Relaxed structures: Ge5Si3C6

In Ge5Si3C6, one Ge atom in 15 (site 4 of 5) was replaced by P, Sb or Bi. All runs used one cell of 42 atoms, in which the atoms and the lattice relaxed.

Ge5Si3C6 (Cm), relaxed in PBEsol:
{"group": "Cm", "cell": {"a": 5.539, "b": 3.198, "c": 19.981, "beta": 95.29}, "sites": [["C", "2a", 0.0065, 0, 0.0193], ["C", "2a", 0.1414, 0, 0.4246], ["C", "2a", 0.1679, 0, 0.5041], ["C", "2a", 0.218, 0.5, 0.1539], ["C", "2a", 0.2446, 0.5, 0.2338], ["C", "2a", 0.2955, 0, 0.8861], ["Ge", "2a", 0.0395, 0, 0.1183], ["Ge", "2a", 0.0759, 0.5, 0.7278], ["Ge", "2a", 0.1177, 0.5, 0.8526], ["Ge", "2a", 0.3287, 0, 0.9857], ["Ge", "2a", 0.4624, 0, 0.3873], ["Si", "2a", 0.3453, 0.5, 0.5364], ["Si", "2a", 0.3845, 0.5, 0.6537], ["Si", "2a", 0.4221, 0, 0.2664]]}

P substituting for Ge (site 4 of 5) in Ge5Si3C6 (Cm), 1 in 15, relaxed in PBEsol:
42
Lattice="4.7721 -2.7552 0.0002 0 -5.5103 -0.0005 -0.0017 1.8351 -19.87" pbc="T T T"
C -0.001 -3.674 -19.474
C 3.181 -3.674 -19.473
C 1.59 -0.922 -19.473
Ge 4.769 -6.429 -17.513
Ge 3.182 -3.674 -17.512
Ge 1.589 -0.923 -17.512
C 3.173 -5.508 -16.792
C 1.589 -2.765 -16.79
C 0.006 0.002 -16.791
C 3.179 -5.511 -15.201
C 1.59 -2.759 -15.2
C 0 -0.001 -15.201
Si -0.001 -1.838 -14.581
Si 3.18 -1.838 -14.581
Si 1.59 -4.594 -14.536
Ge 4.77 -4.592 -12.224
Ge 3.18 -1.837 -12.224
P 1.589 -4.592 -12.135
C 0.081 -3.722 -11.451
C 3.096 -3.722 -11.45
C 1.589 -0.823 -11.451
C 0.018 -3.686 -9.882
C 3.159 -3.686 -9.881
C 1.589 -0.895 -9.882
Si 3.188 -5.516 -9.207
Si 4.761 -2.761 -9.206
Si 1.588 -2.745 -9.206
Si 3.158 -5.502 -6.899
Si 1.594 -2.767 -6.899
Si 0.017 0 -6.899
Ge 1.586 -4.588 -5.394
Ge 4.768 -4.599 -5.422
Ge 3.187 -1.837 -5.423
Ge 1.592 -4.592 -2.921
Ge 0.002 -1.836 -2.937
Ge 3.182 -1.837 -2.937
C 4.771 -6.428 -2.256
C 3.185 -3.672 -2.256
C 1.592 -0.921 -2.254
Ge 0 -3.673 -0.285
Ge 3.183 -3.673 -0.285
Ge 1.592 -0.92 -0.281

P substituting for Ge (site 4 of 5) in Ge5Si3C6 (Cm), 1 in 15, relaxed in r2SCAN:
42
Lattice="4.7962 -2.7692 0.0003 0 -5.5384 0.0007 0 1.8485 -19.7915" pbc="T T T"
C 4.795 -6.46 -19.414
C 3.198 -3.691 -19.414
C 1.599 -0.924 -19.414
Ge 4.795 -6.459 -17.451
Ge 3.199 -3.69 -17.451
Ge 1.599 -0.924 -17.452
C 3.191 -5.533 -16.738
C 1.599 -2.775 -16.738
C 0.007 0.005 -16.739
C 3.196 -5.536 -15.129
C 1.599 -2.769 -15.129
C 0.001 0.002 -15.13
Si 1.599 -4.613 -14.477
Si 0 -1.844 -14.516
Si 3.197 -1.844 -14.516
Ge 0 -1.843 -12.159
Ge 3.197 -1.843 -12.159
P 1.599 -4.612 -12.075
C 0.081 -3.736 -11.397
C 3.116 -3.736 -11.397
C 1.599 -0.826 -11.397
C 0.02 -3.701 -9.809
C 3.177 -3.701 -9.809
C 1.599 -0.896 -9.81
Si 3.205 -5.539 -9.139
Si 1.599 -2.757 -9.139
Si 4.789 -2.77 -9.139
Si 3.194 -5.536 -6.831
Si 1.599 -2.773 -6.832
Si 0.004 0.003 -6.832
Ge 1.599 -4.615 -5.412
Ge 0 -1.845 -5.422
Ge 3.197 -1.845 -5.422
Ge 1.599 -4.618 -2.943
Ge 0 -1.848 -2.95
Ge 3.197 -1.848 -2.95
C 4.795 -6.463 -2.272
C 3.198 -3.694 -2.272
C 1.599 -0.926 -2.271
Ge 0 -3.694 -0.3
Ge 3.198 -3.694 -0.3
Ge 1.599 -0.925 -0.298

Sb substituting for Ge (site 4 of 5) in Ge5Si3C6 (Cm), 1 in 15, relaxed in PBEsol:
42
Lattice="4.821 -2.7835 0.0004 0 -5.567 0.0005 -0.0007 1.8576 -19.9719" pbc="T T T"
C 0.001 -3.711 -19.618
C 3.213 -3.711 -19.617
C 1.607 -0.927 -19.618
Ge 0 -3.71 -17.653
Ge 3.214 -3.71 -17.653
Ge 1.607 -0.927 -17.653
C 3.218 -5.568 -16.938
C 1.607 -2.777 -16.938
C 4.816 -2.785 -16.938
C 3.221 -5.57 -15.347
C 1.607 -2.773 -15.347
C 4.813 -2.786 -15.347
Si 1.607 -4.638 -14.819
Si 0 -1.854 -14.668
Si 3.214 -1.854 -14.668
Sb 1.606 -4.636 -12.303
Ge 4.82 -4.636 -12.217
Ge 3.213 -1.853 -12.217
C 4.745 -6.449 -11.4
C 3.288 -3.665 -11.4
C 1.606 -1.012 -11.4
C 4.813 -6.488 -9.839
C 3.22 -3.704 -9.84
C 1.606 -0.933 -9.84
Si 3.21 -5.563 -9.174
Si 1.606 -2.783 -9.175
Si 0.001 0.004 -9.175
Si 3.202 -5.56 -6.859
Si 1.607 -2.796 -6.86
Si 0.012 0.007 -6.86
Ge 1.607 -4.639 -5.416
Ge 0 -1.855 -5.439
Ge 3.214 -1.855 -5.439
Ge 1.608 -4.641 -2.95
Ge 0.001 -1.858 -2.962
Ge 3.215 -1.858 -2.962
C 4.82 -6.496 -2.29
C 3.216 -3.712 -2.291
C 1.608 -0.931 -2.292
Ge 0 -3.712 -0.315
Ge 3.215 -3.712 -0.315
Ge 1.607 -0.93 -0.317

Sb substituting for Ge (site 4 of 5) in Ge5Si3C6 (Cm), 1 in 15, relaxed in r2SCAN:
42
Lattice="4.8403 -2.7947 -0.0006 0 -5.5896 -0.0011 0.0003 1.8592 -19.9319" pbc="T T T"
C 0.001 -3.73 -19.592
C 3.227 -3.73 -19.593
C 1.614 -0.935 -19.592
Ge 0 -3.73 -17.627
Ge 3.228 -3.73 -17.627
Ge 1.614 -0.936 -17.626
C 3.232 -5.595 -16.919
C 1.614 -2.794 -16.918
C 4.837 -2.801 -16.919
C 3.233 -5.596 -15.31
C 1.614 -2.792 -15.309
C 4.836 -2.802 -15.309
Si 1.614 -4.662 -14.782
Si 0.001 -1.867 -14.637
Si 3.228 -1.867 -14.637
Sb 1.613 -4.66 -12.264
Ge 4.84 -4.66 -12.184
Ge 3.226 -1.865 -12.183
C 4.764 -6.48 -11.377
C 3.302 -3.685 -11.377
C 1.613 -1.022 -11.376
C 4.832 -6.519 -9.799
C 3.234 -3.724 -9.798
C 1.613 -0.943 -9.798
Si 3.224 -5.591 -9.137
Si 1.613 -2.799 -9.137
Si 0.001 -0.002 -9.136
Si 3.216 -5.585 -6.823
Si 1.613 -2.808 -6.822
Si 0.01 0.004 -6.821
Ge 1.613 -4.659 -5.427
Ge 0 -1.865 -5.446
Ge 3.227 -1.865 -5.446
Ge 1.614 -4.657 -2.964
Ge 0 -1.862 -2.974
Ge 3.227 -1.862 -2.974
C 0 -3.725 -2.304
C 3.228 -3.725 -2.304
C 1.614 -0.932 -2.303
Ge 0 -3.726 -0.328
Ge 3.228 -3.725 -0.328
Ge 1.614 -0.932 -0.328

Bi substituting for Ge (site 4 of 5) in Ge5Si3C6 (Cm), 1 in 15, relaxed in PBEsol:
42
Lattice="4.8363 -2.7923 0.0007 0 -5.5846 0.0007 -0.0017 1.8639 -20.013" pbc="T T T"
C 0 -3.721 -19.67
C 3.221 -3.721 -19.67
C 1.611 -0.928 -19.67
Ge 0 -3.721 -17.706
Ge 3.222 -3.721 -17.705
Ge 1.611 -0.928 -17.706
C 3.231 -5.587 -16.991
C 1.611 -2.78 -16.991
C 4.827 -2.794 -16.991
C 3.233 -5.588 -15.398
C 1.611 -2.777 -15.398
C 4.824 -2.796 -15.398
Si 1.61 -4.651 -14.93
Si -0.002 -1.859 -14.701
Si 3.223 -1.859 -14.701
Bi 1.611 -4.652 -12.37
Ge 4.835 -4.652 -12.211
Ge 3.223 -1.86 -12.211
C 4.703 -6.437 -11.381
C 3.354 -3.645 -11.381
C 1.61 -1.081 -11.381
C 4.819 -6.504 -9.837
C 3.237 -3.712 -9.838
C 1.61 -0.946 -9.838
Si 3.214 -5.578 -9.174
Si 1.61 -2.8 -9.175
Si 0.006 0.007 -9.175
Si 3.206 -5.574 -6.856
Si 1.612 -2.813 -6.857
Si 0.017 0.01 -6.857
Ge 0 -1.862 -5.45
Ge 1.612 -4.654 -5.415
Ge 3.224 -1.862 -5.45
Ge 1.613 -4.655 -2.954
Ge 0.001 -1.863 -2.972
Ge 3.225 -1.863 -2.971
C 4.836 -6.515 -2.299
C 3.227 -3.723 -2.299
C 1.613 -0.934 -2.302
Ge 0 -3.723 -0.324
Ge 3.226 -3.723 -0.324
Ge 1.613 -0.933 -0.327

Bi substituting for Ge (site 4 of 5) in Ge5Si3C6 (Cm), 1 in 15, relaxed in r2SCAN:
42
Lattice="4.8591 -2.8055 -0.0005 0 -5.6111 -0.0008 0.0005 1.8676 -19.9601" pbc="T T T"
C 0.002 -3.744 -19.635
C 3.238 -3.744 -19.635
C 1.62 -0.938 -19.635
Ge 0 -3.744 -17.669
Ge 3.24 -3.744 -17.669
Ge 1.62 -0.939 -17.669
C 3.247 -5.618 -16.962
C 1.62 -2.8 -16.961
C 4.852 -2.813 -16.962
C 3.247 -5.619 -15.352
C 1.62 -2.8 -15.351
C 4.852 -2.813 -15.351
Si 1.62 -4.679 -14.88
Si 0 -1.873 -14.661
Si 3.24 -1.873 -14.661
Bi 1.62 -4.676 -12.317
Ge 0.001 -1.871 -12.166
Ge 3.24 -1.871 -12.166
C 4.724 -6.468 -11.347
C 3.375 -3.663 -11.347
C 1.62 -1.092 -11.347
C 4.843 -6.537 -9.787
C 3.257 -3.731 -9.787
C 1.62 -0.955 -9.787
Si 3.232 -5.607 -9.127
Si 1.62 -2.815 -9.127
Si 0.008 0.004 -9.126
Si 3.224 -5.603 -6.81
Si 1.62 -2.824 -6.809
Si 0.016 0.008 -6.809
Ge 0 -1.872 -5.457
Ge 3.24 -1.872 -5.458
Ge 1.62 -4.677 -5.427
Ge 1.619 -4.676 -2.971
Ge 4.859 -4.676 -2.986
Ge 3.239 -1.871 -2.986
C 4.857 -6.546 -2.315
C 3.24 -3.74 -2.315
C 1.619 -0.937 -2.316
Ge 4.858 -6.546 -0.34
Ge 3.24 -3.741 -0.34
Ge 1.619 -0.937 -0.341
